Relaxed structures: GaAl6BN8

One point defect at a time was put into GaAl6BN8: Al vacancy; Li interstitial. The perfect cell has 32 atoms. Its lattice was held, and the atoms relaxed.

GaAl6BN8 (F-43m), relaxed in mBEEF (VASP):
{"group": "F-43m", "cell": {"a": 8.589}, "sites": [["Al", "24g", 0.0017, 0.25, 0.75], ["B", "4b", 0, 0, 0.5], ["Ga", "4a", 0, 0, 0], ["N", "16e", 0.1152, 0.1152, 0.3848], ["N", "16e", 0.1275, 0.1275, 0.8725]]}

A neutral Al vacancy in GaAl6BN8 (F-43m), 32-atom cell, spin-polarized, relaxed in r2SCAN (VASP):
{"group": "C2", "cell": {"a": 8.609, "b": 8.609, "c": 8.609, "beta": 90.0}, "sites": [["Al", "2a", 0, 0.2528, 0], ["Al", "2a", 0, 0.7494, 0], ["Al", "2b", 0, 0.2495, 0.5], ["Al", "4c", 0.001, 0.5024, 0.2472], ["Al", "4c", 0.0046, 0.9971, 0.2526], ["Al", "4c", 0.2451, 0.9985, 0.4946], ["Al", "4c", 0.2485, 0.5004, 0.0004], ["B", "4c", 0.2444, 0.2489, 0.7554], ["Ga", "4c", 0.248, 0.7488, 0.7487], ["N", "4c", 0.1219, 0.6228, 0.8785], ["N", "4c", 0.1219, 0.1239, 0.3766], ["N", "4c", 0.1232, 0.3776, 0.1224], ["N", "4c", 0.1275, 0.8833, 0.6278], ["N", "4c", 0.1305, 0.3692, 0.6351], ["N", "4c", 0.1306, 0.1339, 0.8678], ["N", "4c", 0.1377, 0.8647, 0.1336], ["N", "4c", 0.1605, 0.6271, 0.3435]]}

A neutral Al vacancy in GaAl6BN8 (F-43m), 32-atom cell, spin-polarized, relaxed in PBEsol (VASP) (doubtful):
{"group": "C2", "cell": {"a": 8.619, "b": 8.619, "c": 8.619, "beta": 90.0}, "sites": [["Al", "2a", 0, 0.2529, 0], ["Al", "2a", 0, 0.7489, 0], ["Al", "2b", 0, 0.2484, 0.5], ["Al", "4c", 0.0025, 0.9984, 0.2513], ["Al", "4c", 0.0047, 0.5015, 0.2474], ["Al", "4c", 0.2484, 0.9998, 0.4889], ["Al", "4c", 0.2493, 0.5003, 0.9972], ["B", "4c", 0.2419, 0.2455, 0.7546], ["Ga", "4c", 0.2489, 0.7515, 0.7499], ["N", "4c", 0.1212, 0.6236, 0.8756], ["N", "4c", 0.122, 0.1249, 0.3739], ["N", "4c", 0.1243, 0.3777, 0.1195], ["N", "4c", 0.1297, 0.366, 0.6383], ["N", "4c", 0.1307, 0.1344, 0.8703], ["N", "4c", 0.1353, 0.8905, 0.6289], ["N", "4c", 0.1374, 0.8619, 0.1366], ["N", "4c", 0.1649, 0.6233, 0.3455]]}

A neutral Al vacancy in GaAl6BN8 (F-43m), 32-atom cell, spin-polarized, relaxed in mBEEF (VASP):
{"group": "C2", "cell": {"a": 8.589, "b": 8.589, "c": 8.589, "beta": 90.0}, "sites": [["Al", "2a", 0, 0.2529, 0], ["Al", "2a", 0, 0.7492, 0], ["Al", "2b", 0, 0.2494, 0.5], ["Al", "4c", 0.0014, 0.5019, 0.2469], ["Al", "4c", 0.0047, 0.9977, 0.2522], ["Al", "4c", 0.2455, 0.9987, 0.4946], ["Al", "4c", 0.2485, 0.5003, 0.0003], ["B", "4c", 0.2444, 0.2485, 0.7554], ["Ga", "4c", 0.2474, 0.7485, 0.7486], ["N", "4c", 0.1218, 0.6227, 0.8782], ["N", "4c", 0.1223, 0.124, 0.3766], ["N", "4c", 0.1236, 0.3771, 0.1224], ["N", "4c", 0.1284, 0.8844, 0.6287], ["N", "4c", 0.1304, 0.3691, 0.6351], ["N", "4c", 0.1306, 0.1341, 0.8681], ["N", "4c", 0.1375, 0.8647, 0.1336], ["N", "4c", 0.1602, 0.6269, 0.3435]]}

A neutral Li interstitial in GaAl6BN8 (F-43m), 32-atom cell, spin-polarized, relaxed in r2SCAN (VASP):
33
Lattice="0 4.3044 -4.3044 0 4.3044 4.3044 8.6089 0 0" pbc="T T T"
Li 6.206 4.191 -4.191
N 1.155 3.219 -3.219
N 7.514 5.374 -3.203
N 5.8 2.942 -2.942
Al 0.073 2.156 -2.156
Al 2.218 4.335 -2.184
Al 4.373 2.145 -2.145
Al 6.634 4.259 -1.972
N 3.27 3.244 -1.152
N 1.147 1.111 -1.111
N 5.496 5.404 -1.1
N 7.514 7.507 -1.07
N 5.299 0.979 -0.979
N 1.078 5.337 -1.032
N 7.803 3.319 -0.881
B 3.969 0.358 -0.358
Al 2.215 2.189 -0.07
Ga 0.085 0.016 -0.016
Al 6.527 2.214 -0.001
Ga 4.326 4.343 -0.039
Al 6.634 6.277 0.046
Al 2.218 6.488 -0.031
B 0.111 4.232 0.073
N 3.349 1.04 0.935
N 1.084 3.305 0.999
N 7.803 5.185 0.986
N 5.445 3.236 1.069
N 3.27 5.456 1.061
Al 4.39 2.156 2.148
Al 6.527 4.306 2.091
Al 2.215 4.374 2.116
Al 0.036 2.154 2.15
N 3.349 3.369 3.265

A neutral Li interstitial in GaAl6BN8 (F-43m), 32-atom cell, spin-polarized, relaxed in PBEsol (VASP):
33
Lattice="0 4.3093 -4.3093 0 4.3093 4.3093 8.6186 0 0" pbc="T T T"
Li 6.249 4.203 -4.203
N 1.151 3.224 -3.224
N 7.524 5.382 -3.215
N 5.803 2.958 -2.958
Al 0.064 2.16 -2.16
Al 4.382 2.158 -2.158
Al 2.213 4.334 -2.184
Al 6.642 4.272 -1.974
N 1.158 1.115 -1.115
N 3.275 3.24 -1.147
N 5.488 5.409 -1.1
N 7.524 7.525 -1.073
N 5.269 0.964 -0.964
N 1.062 5.32 -1.011
N 7.82 3.335 -0.882
B 4.012 0.307 -0.307
Al 2.202 2.203 -0.058
Ga 0.094 0.02 -0.02
Al 6.535 2.224 -0.011
Ga 4.331 4.343 -0.033
Al 6.642 6.284 0.037
Al 2.213 6.493 -0.025
B 0.124 4.255 0.054
N 3.36 1.024 0.919
N 1.076 3.31 0.999
N 7.82 5.192 0.975
N 5.449 3.242 1.067
N 3.275 5.457 1.07
Al 4.395 2.163 2.146
Al 6.535 4.321 2.085
Al 2.202 4.367 2.107
Al 0.032 2.156 2.153
N 3.36 3.39 3.285

A neutral Li interstitial in GaAl6BN8 (F-43m), 32-atom cell, spin-polarized, relaxed in mBEEF (VASP):
33
Lattice="0 4.2943 -4.2943 0 4.2943 4.2943 8.5886 0 0" pbc="T T T"
Li 6.171 4.179 -4.179
N 1.152 3.221 -3.221
N 7.494 5.36 -3.197
N 5.78 2.945 -2.945
Al 0.08 2.156 -2.156
Al 2.218 4.328 -2.176
Al 4.368 2.137 -2.137
Al 0.035 6.441 -2.146
Al 4.378 6.439 -2.144
Al 6.62 4.244 -1.97
N 1.141 1.111 -1.111
N 3.266 3.233 -1.149
N 5.493 5.388 -1.093
N 7.494 7.491 -1.065
N 5.294 0.97 -0.97
N 1.063 5.312 -1.018
N 7.783 3.305 -0.88
B 3.966 0.354 -0.354
Al 2.212 2.182 -0.073
Ga 0.071 0.025 -0.025
Al 6.51 2.209 0.006
Ga 4.313 4.339 -0.045
Al 2.218 6.471 -0.034
B 0.117 4.228 0.066
Al 6.62 6.264 0.05
N 3.344 1.037 0.922
N 1.086 3.293 1.001
N 7.783 5.174 0.989
N 5.426 3.228 1.067
N 3.266 5.443 1.062
Al 6.51 4.289 2.086
Al 2.212 4.367 2.113
N 3.344 3.373 3.258
